Mo4ZnC2P (P-6m2)

Mo4ZnC2P was modelled from Nb4ZnC2P (P-6m2) by replacing Nb by Mo.

How was it computed?
Structure relaxed by r2SCAN in a DFT program. Relaxed separately: the hybrid HSE06 and PBEsol.

Computing times, on virtual CPUs of a shared AMD EPYC server
Method | k-points | One run
r2SCAN | 13×13×3 | 46 s on 1 CPU
PBEsol | 13×13×3 | 32 s on 1 CPU
r2SCAN+SOC | 13×13×3 | 94 s on 1 CPU
HSE06 | 11×11×3 | 51 s on 4 CPUs
One run is the wall time to compute the 8-atom cell from scratch, at fixed geometry with those k-points, plus any analysis of its bands, orbitals and charges, which differs between methods.

The formation energy's elemental references include diamond-cubic C and orthorhombic P. The resistivity is only the part that phonons cause in a perfect, ordered crystal, by the Boltzmann equation with harmonic phonons and no thermal expansion. In tests, half of 74 compounds measured 1.1 to 2 times r2SCAN's value, or 1.2 to 2.1 times PBEsol's, in part from their defects. A quarter measured more, carbides often several times as much, and a few about a third less than was computed. The mean over directions is the inverse of the mean conductivity, and is near a polycrystal's value. HSE06 tends to make a metal's bands too wide and its moments too large, so a GGA is often nearer to measurement.

Where are the atoms?
The crystal is hexagonal (P-6m2). Its primitive cell in POSCAR format:
Mo4ZnC2P
1.0
3.1172 0 0
-1.5586 2.6995 0
0 0 12.3292
C P Zn Mo
2 1 1 4
Direct
0.6667 0.3333 0.2594
0.6667 0.3333 0.7406
0.3333 0.6667 0.5
0 0 0
0 0 0.361
0 0 0.639
0.3333 0.6667 0.1762
0.3333 0.6667 0.8238

What is known of its stability?
At 0 K, PBEsol finds no imaginary vibration in a supercell of 400 atoms.

What does the calculation predict?
Property | Method and value
Formation energy (eV/atom) | r2SCAN gives −0.148, HSE06 gives −0.132, PBEsol gives −0.191
Volume per atom (Å³) | r2SCAN gives 12.97, HSE06 gives 12.79, PBEsol gives 12.67
Resistivity from phonons at 300 K (mean over directions), in μΩ cm | PBEsol gives 38.3
Bulk modulus (GPa) | PBEsol gives 212

It has no band gap in r2SCAN, and the states at the Fermi level are mainly Mo d. It has none in HSE06 either.